Monoclinic TiVMoSnS8 from first principles

This crystal was derived from TiV2SnS8 (P2/m; itself made from SnS2 by substitution) by replacing 50% of the V by Mo in an ordered pattern.

Method
We optimised the atoms and lattice with plane-wave r2SCAN+D3(BJ) in our DFT code, keeping the symmetry. For comparison we relaxed it with the hybrid HSE06+D3(BJ) (our DFT code).

Computing times, on virtual CPUs of a shared Intel Xeon server
Method | k-points | One run
r2SCAN+D3(BJ) (our DFT code) | 5×9×3 | 2.5 min on 2 CPUs
mTASK (VASP) | 5×9×3 | not given
r2SCAN+rVV10 (VASP) | 5×9×3 | not given
HSE06+D3(BJ) (our DFT code) | 5×9×3 | 3 min on 12 CPUs
PBEsol+DMFT (w2dynamics) | 10×6×4 | not given
One run is the wall time to compute the 12-atom cell from scratch, at fixed geometry with those k-points, plus any analysis of its bands, orbitals and charges, which differs between methods. DMFT's k-points and times are for primitive cells, which can have fewer atoms, and one run covers its bands and all the iterations of its loop.

A machine-learned potential finds that this structure, once disturbed, distorts and gains at least 24 meV per atom. r2SCAN+D3(BJ) tends to overstate a metal's moments. The formation energy's elemental references include the S8 molecule. HSE06+D3(BJ) (our DFT code): In tests on layered crystals, this functional made a layer's own lattice about 1% too small, and put the layers about 3% too close. HSE06+D3(BJ) tends to make a metal's bands too wide and its moments too large, so a GGA is often nearer to measurement. Bulk TiVMoSnS8 was computed with parallel spins. At its relaxed geometry under rVV10, the lower of two antiparallel starts ends within 15 meV per magnetic atom, so the true order is left open. That test may not hold for r2SCAN+D3(BJ), which finds much larger moments. The k-mesh alone can make changes of about 3% in the density of states, so its trend here is hardly resolved.

Properties
Method | Formation energy (eV/atom) | Spin moment per atom (μB) | Volume per atom (Å³)
r2SCAN+D3(BJ) | −0.929 | 0.21 | 19.64
HSE06+D3(BJ) | −0.917 | 0.25 | 18.51

It has no band gap in r2SCAN+D3(BJ), and the states at the Fermi level are mainly S p, Mo d and V d. It has none in HSE06+D3(BJ) either. Dynamical mean-field theory (PBEsol+DMFT in w2dynamics; U = 3.2 eV and J = 0.53 eV on Mo d; U = 3.7 eV and J = 0.57 eV on Ti d; U = 4.9 eV and J = 0.64 eV on V d; a static U of 3 eV on S p) describes the paramagnet at 600 K. Such results depend on U and J, and some true Mott insulators stay metals. The paramagnet is a metal whose quasiparticles are damped, so its mass enhancement is rough. It has a mass enhancement of 1.7 and unscreened d moments of up to 1.0 μB.

Stability
At 0 K, r2SCAN+D3(BJ) finds it unstable, with imaginary vibration at the zone centre (down to 37i cm⁻¹).

Structure
The crystal is monoclinic (P2/m). Its primitive cell in JSON:
{"lattice_angstrom": [[6.1288, 0.0, -0.0015], [0.0, 3.3921, 0.0], [0.0028, 0.0, 11.3366]], "species": ["S", "S", "S", "S", "S", "S", "S", "S", "Ti", "Mo", "V", "Sn"], "fractional": [[0.186, 0.5, 0.1305], [0.3376, 0.0, 0.3811], [0.1693, 0.5, 0.6213], [0.3416, 0.0, 0.8714], [0.6584, 0.0, 0.1286], [0.8307, 0.5, 0.3787], [0.6624, 0.0, 0.6189], [0.814, 0.5, 0.8695], [0.0, 0.0, 0.5], [0.5, 0.5, 0.0], [0.5, 0.5, 0.5], [0.0, 0.0, 0.0]]}